Crystal record: Si2S3Se (P-1)

Si2S3Se was built from Si2S3Se (Cm) by rearranging the S and Se atoms into a pattern of space group P-1.

We optimised the atoms and lattice with plane-wave HSE06+D3 in VASP, keeping the symmetry. We then ran r2SCAN+D4 (VASP) and the hybrid RS-DDH (VASP) on the result. For comparison we relaxed it with r2SCAN+D3(BJ) (VASP).

Computing times, on virtual CPUs of a shared AMD EPYC server
Method | k-points | One run
HSE06+D3 (VASP) | 3×3×2 | not given
r2SCAN+D3(BJ) (VASP) | 4×4×3 | not given
r2SCAN+D4 (VASP) | 4×4×3 | not given
TASK (GPAW) | 4×4×3 | 11 min on 8 CPUs
RS-DDH (VASP) | 3×3×2 | not given
One run is the wall time to compute the 12-atom cell from scratch, at fixed geometry with those k-points, plus any analysis of its bands, orbitals and charges, which differs between methods. One run of RS-DDH (VASP) leaves out the run for its permittivity. Semilocal runs correct the energies, forces and stresses of HSE06+D3 (VASP) for a coarse k-mesh, and a single run's time leaves them out.

The RS-DDH k-mesh misses a band edge, which was reached by a step of 0.23 eV along the r2SCAN+D3(BJ) bands. The formation energy's elemental references include the S8 molecule. HSE06+D3 (VASP): In tests on layered crystals, this functional mostly had a layer's own lattice within 1%, but put the layers 2 to 3% too far apart. RS-DDH is a range-separated dielectric-dependent hybrid on PBE, with a quarter of exact exchange within the Thomas-Fermi range and a share 1/ε∞ beyond it. By the cell's electronic permittivity in PBEsol, 1/ε∞ is 25.0%. The HSE06+D3 k-mesh is coarse, which can put its gap about 0.05 eV off.

Band gap (eV): HSE06+D3 gives 3.67, r2SCAN+D3(BJ) gives 2.79, r2SCAN+D4 gives 2.98, RS-DDH gives 4.40
Formation energy (eV/atom): r2SCAN+D3(BJ) gives −0.733
Volume per atom (Å³): HSE06+D3 gives 27.20, r2SCAN+D3(BJ) gives 25.26
Harmonic-mean electron mass (m_e): r2SCAN+D3(BJ) gives 0.885, r2SCAN+D4 gives 0.905
Harmonic-mean hole mass (m_e): r2SCAN+D3(BJ) gives 1.43, r2SCAN+D4 gives 1.68

In HSE06+D3 the gap is indirect.

data_Si2S3Se
_symmetry_space_group_name_H-M 'P-1'
_symmetry_Int_Tables_number 2
_cell_length_a 6.502
_cell_length_b 6.54
_cell_length_c 7.948
_cell_angle_alpha 89.8
_cell_angle_beta 89.58
_cell_angle_gamma 74.97
loop_
_atom_site_label
_atom_site_fract_x
_atom_site_fract_y
_atom_site_fract_z
Si1 0.1172 0.3747 0.3746
Si2 0.3702 0.1216 0.1216
S1 0.4966 0.788 0.1034
S2 0.0106 0.7098 0.3963
S3 0.453 0.2564 0.3464
Se1 0.0106 0.2361 0.1399

Si has 3 S at 2.13 and 1 Se at 2.27 Å.